NbPt2S2Te4 (P3m1)

The starting structure is that of PtTe2 (P-3m1), with 1/3 of the Pt replaced by Nb and 1/3 of the Te replaced by S in one ordered arrangement.

Method
We optimised the atoms and lattice with plane-wave PBE+D3(BJ) in VASP, keeping the symmetry.

Computing times, on virtual CPUs of a shared server
Method | k-points | One run
PBE+D3(BJ) (VASP) | 9×9×2 | 3 min on 1 CPU
r2SCAN (VASP) | 9×9×2 | 6.3 min on 2 CPUs
One run is the wall time to compute the 9-atom cell from scratch, at fixed geometry with those k-points, plus any analysis of its bands, orbitals and charges, which differs between methods.

A machine-learned potential finds that this structure, once disturbed, distorts and gains at least 5 meV per atom. The density of states is a broadened average over interpolated bands, and can be 20% or more from the value at the Fermi level itself. The formation energy's elemental references include the S8 molecule.

Structure
The crystal is trigonal (P3m1). Its primitive cell in extended XYZ format, in Å:
9
Lattice="-1.8975 3.2866 0 -1.8975 -3.2866 0 0 0 16.2448" pbc="T T T"
S -1.898 1.096 3.907
S -1.898 -1.096 12.358
Nb 0 0 5.179
Te -1.898 -1.096 1.298
Te -1.898 1.096 9.733
Te -1.898 -1.096 6.99
Te -1.898 1.096 14.546
Pt 0 0 16.026
Pt 0 0 11.187

Properties
Method | Formation energy (eV/atom) | Volume per atom (Å³) | Density of states at E_F (states/eV per atom)
PBE+D3(BJ) | −0.430 | 22.51 | 0.57

It has no band gap in PBE+D3(BJ), and the states at the Fermi level are mainly Nb d and Te p.